Relaxed structures: ScPt3

In ScPt3, every Pt atom was replaced by Al or Pd. Each began in the structure of ScPt3, and the atoms and the lattice relaxed within its symmetry.

ScAl3 (Pm-3m), held on the lattice of ScPt3, relaxed in PBEsol (our DFT code):
{"group": "Pm-3m", "cell": {"a": 3.951}, "sites": [["Al", "3c", 0, 0.5, 0.5], ["Sc", "1a", 0, 0, 0]]}

ScAl3 (Pm-3m), held on the lattice of ScPt3, relaxed in LDA (Quantum ESPRESSO):
{"group": "Pm-3m", "cell": {"a": 3.918}, "sites": [["Al", "3c", 0, 0.5, 0.5], ["Sc", "1a", 0, 0, 0]]}

ScAl3 (Pm-3m), held on the lattice of ScPt3, relaxed in r2SCAN (our DFT code):
{"group": "Pm-3m", "cell": {"a": 3.977}, "sites": [["Al", "3c", 0, 0.5, 0.5], ["Sc", "1a", 0, 0, 0]]}

ScAl3 (Pm-3m), held on the lattice of ScPt3, relaxed in PBE (CP2K):
{"group": "Pm-3m", "cell": {"a": 4.002}, "sites": [["Al", "3c", 0, 0.5, 0.5], ["Sc", "1a", 0, 0, 0]]}
